Relaxed structures: SrZn5

In SrZn5, a fraction x of the Zn atoms was replaced by Pd. Every composition used one cell of 6 atoms with 5 of these sites, and the atoms and the lattice relaxed.

SrZn5 (P6/mmm), relaxed in optB88-vdW (VASP):
{"group": "P6/mmm", "cell": {"a": 5.543, "c": 4.248}, "sites": [["Sr", "1a", 0, 0, 0], ["Zn", "2c", "1/3", "2/3", 0], ["Zn", "3g", 0, 0.5, 0.5]]}

SrZn5 (P6/mmm), relaxed in vdW-DF2 (VASP):
{"group": "P6/mmm", "cell": {"a": 5.866, "c": 4.376}, "sites": [["Sr", "1a", 0, 0, 0], ["Zn", "2c", "1/3", "2/3", 0], ["Zn", "3g", 0, 0.5, 0.5]]}

SrZn5 (P6/mmm), relaxed in AM05 (SIESTA):
{"group": "P6/mmm", "cell": {"a": 5.392, "c": 4.149}, "sites": [["Sr", "1a", 0, 0, 0], ["Zn", "2c", "1/3", "2/3", 0], ["Zn", "3g", 0, 0.5, 0.5]]}

SrZn4Pd (P-6m2), relaxed in PBEsol (our DFT code):
{"group": "P-6m2", "cell": {"a": 5.406, "c": 4.234}, "sites": [["Pd", "1c", "1/3", "2/3", 0], ["Sr", "1a", 0, 0, 0], ["Zn", "1e", "2/3", "1/3", 0], ["Zn", "3k", 0.002, 0.501, 0.5]]}

SrZn4Pd (P-6m2), relaxed in vdW-DF2 (VASP):
{"group": "P-6m2", "cell": {"a": 5.715, "c": 4.499}, "sites": [["Pd", "1c", "1/3", "2/3", 0], ["Sr", "1a", 0, 0, 0], ["Zn", "1e", "2/3", "1/3", 0], ["Zn", "3k", 0.0049, 0.5024, 0.5]]}

SrZn4Pd (P-6m2), relaxed in r2SCAN+SOC (our DFT code):
{"group": "P-6m2", "cell": {"a": 5.458, "c": 4.254}, "sites": [["Pd", "1c", "1/3", "2/3", 0], ["Sr", "1a", 0, 0, 0], ["Zn", "1e", "2/3", "1/3", 0], ["Zn", "3k", 0.0022, 0.5011, 0.5]]}

SrZn4Pd (P-6m2), relaxed in HSE06 (our DFT code):
{"group": "P-6m2", "cell": {"a": 5.525, "c": 4.32}, "sites": [["Pd", "1c", "1/3", "2/3", 0], ["Sr", "1a", 0, 0, 0], ["Zn", "1e", "2/3", "1/3", 0], ["Zn", "3k", 0.0047, 0.5024, 0.5]]}

SrZn2Pd3 (P6/mmm), relaxed in PBEsol (our DFT code):
{"group": "P6/mmm", "cell": {"a": 5.591, "c": 3.951}, "sites": [["Pd", "3g", 0, 0.5, 0.5], ["Sr", "1a", 0, 0, 0], ["Zn", "2c", "1/3", "2/3", 0]]}

SrZn2Pd3 (P6/mmm), relaxed in optB88-vdW (VASP):
{"group": "P6/mmm", "cell": {"a": 5.684, "c": 4.002}, "sites": [["Pd", "3g", 0, 0.5, 0.5], ["Sr", "1a", 0, 0, 0], ["Zn", "2c", "1/3", "2/3", 0]]}

SrZn2Pd3 (P6/mmm), relaxed in vdW-DF2 (VASP):
{"group": "P6/mmm", "cell": {"a": 5.889, "c": 4.117}, "sites": [["Pd", "3g", 0, 0.5, 0.5], ["Sr", "1a", 0, 0, 0], ["Zn", "2c", "1/3", "2/3", 0]]}

SrZn2Pd3 (P6/mmm), relaxed in r2SCAN+SOC (our DFT code):
{"group": "P6/mmm", "cell": {"a": 5.65, "c": 3.957}, "sites": [["Pd", "3g", 0, 0.5, 0.5], ["Sr", "1a", 0, 0, 0], ["Zn", "2c", "1/3", "2/3", 0]]}

SrZn2Pd3 (P6/mmm), relaxed in HSE06 (our DFT code):
{"group": "P6/mmm", "cell": {"a": 5.717, "c": 3.954}, "sites": [["Pd", "3g", 0, 0.5, 0.5], ["Sr", "1a", 0, 0, 0], ["Zn", "2c", "1/3", "2/3", 0]]}

SrZn2Pd3 (P6/mmm), relaxed in AM05 (SIESTA):
{"group": "P6/mmm", "cell": {"a": 5.576, "c": 3.96}, "sites": [["Pd", "3g", 0, 0.5, 0.5], ["Sr", "1a", 0, 0, 0], ["Zn", "2c", "1/3", "2/3", 0]]}

SrZnPd4 (Cmmm), relaxed in PBEsol (our DFT code):
{"group": "Cmmm", "cell": {"a": 5.482, "b": 8.888, "c": 4.379}, "sites": [["Pd", "4f", 0.25, 0.25, 0.5], ["Pd", "4i", 0, 0.3383, 0], ["Sr", "2a", 0, 0, 0], ["Zn", "2c", 0, 0.5, 0.5]]}

SrZnPd4 (Cmmm), relaxed in vdW-DF2 (VASP):
{"group": "Cmmm", "cell": {"a": 5.802, "b": 9.228, "c": 4.614}, "sites": [["Pd", "4f", 0.25, 0.25, 0.5], ["Pd", "4i", 0, 0.3399, 0], ["Sr", "2a", 0, 0, 0], ["Zn", "2c", 0, 0.5, 0.5]]}

SrZnPd4 (Cmmm), relaxed in r2SCAN+SOC (our DFT code):
{"group": "Cmmm", "cell": {"a": 5.56, "b": 8.929, "c": 4.406}, "sites": [["Pd", "4f", 0.25, 0.25, 0.5], ["Pd", "4i", 0, 0.3398, 0], ["Sr", "2a", 0, 0, 0], ["Zn", "2c", 0, 0.5, 0.5]]}

SrZnPd4 (Cmmm), relaxed in HSE06 (our DFT code):
{"group": "Cmmm", "cell": {"a": 5.603, "b": 8.888, "c": 4.458}, "sites": [["Pd", "4f", 0.25, 0.25, 0.5], ["Pd", "4i", 0, 0.3401, 0], ["Sr", "2a", 0, 0, 0], ["Zn", "2c", 0, 0.5, 0.5]]}

SrPd5 (P6/mmm), relaxed in vdW-DF2 (VASP):
{"group": "P6/mmm", "cell": {"a": 5.614, "c": 4.597}, "sites": [["Pd", "2c", "1/3", "2/3", 0], ["Pd", "3g", 0, 0.5, 0.5], ["Sr", "1a", 0, 0, 0]]}

SrPd5 (P6/mmm), relaxed in r2SCAN+SOC (our DFT code):
{"group": "P6/mmm", "cell": {"a": 5.412, "c": 4.39}, "sites": [["Pd", "2c", "1/3", "2/3", 0], ["Pd", "3g", 0, 0.5, 0.5], ["Sr", "1a", 0, 0, 0]]}

SrPd5 (P6/mmm), relaxed in AM05 (SIESTA):
{"group": "P6/mmm", "cell": {"a": 5.363, "c": 4.351}, "sites": [["Pd", "2c", "1/3", "2/3", 0], ["Pd", "3g", 0, 0.5, 0.5], ["Sr", "1a", 0, 0, 0]]}
